Sr3ScCoO6 (R-3c)

The starting structure is that of Sr3InNiO6 (R-3c), with Ni replaced by Co, and In replaced by Sc.

VASP relaxed the atoms and the lattice in PBE+U, with PBE PAW potentials (O, Sc_sv, Co, Sr_sv), a 520 eV cutoff, Gaussian smearing of 0.05 eV, U = 3.32 eV on Co d and 4×4×4 k-points along the computed cell's own vectors. r2SCAN was run once at that geometry, with no U, from the same starting spins. The spins are collinear and spin–orbit coupling is left out, so no moment has an orbital part. An atom's moment is the part within a sphere round it, so the atoms' moments needn't add up to the cell's.

Computing times, on virtual CPUs of a shared server
Method | k-points | Work | Runs | Total CPU time
PBE+U (VASP) | 4×4×4 | 1 cell of 22 atoms, relaxed | 8 | 2.4 h
r2SCAN (VASP) | 4×4×4 | 1 cell of 22 atoms, fixed geometry | 1 | 46 min
A total includes any relaxation, mostly from another method's geometry, and further runs for band edges, spin states, other properties or references, whose cells and meshes can differ.

The PBE+U formation energy is against the pure elements, each relaxed by the same method but with no U on Co. It includes the fitted corrections of Wang et al. (2021) that the Materials Project uses: −0.687 eV for each O and −1.638 eV for each Co. In a test on known compounds, such values lay typically 0.05 eV per atom from measured enthalpies, and over 0.18 in one case of ten. It doesn't show whether the crystal is stable against other compounds.

The crystal is trigonal, R-3c (No. 167, hexagonal axes), with a = 9.707 Å, c = 10.832 Å. These and the sites are of the conventional cell, and the computed one has 22 atoms.

Element | Site | Position | Spin moment in PBE+U (μB) | Spin moment in r2SCAN (μB)
O | 36f | 0.1687, 0.1489, 0.1133 | 0.00 | 0.00
Sc | 6a | 0, 0, 1/4 | 0.00 | 0.00
Co | 6b | 0, 0, 0 | 0.00 | 0.00
Sr | 18e | 0, 0.6319, 1/4 | 0.00 | 0.00

Net spin moment of the 22-atom cell: PBE+U gives 0.00 μB, r2SCAN gives 0.01 μB
Formation energy: PBE+U gives −2.970 eV/atom
Volume: PBE+U gives 13.39 Å³ per atom

In PBE+U the state given has no atom with a moment of 0.1 μB or more, and a gap at the computed k-points. Its spins started with sizes of 0.6 μB on Co. The crystal was first relaxed from a start with parallel spins, and one other pattern of signs was then tried at that geometry. That ended with much the same moments as the first. An order that wasn't tried may lie lower. The same was done from high starting moments on Co, which ended 54 meV per atom higher, with up to 3.0 μB on Co. The relaxation kept the symmetry of the atoms and their starting spins. Any distortions of under 0.02 Å were then averaged out.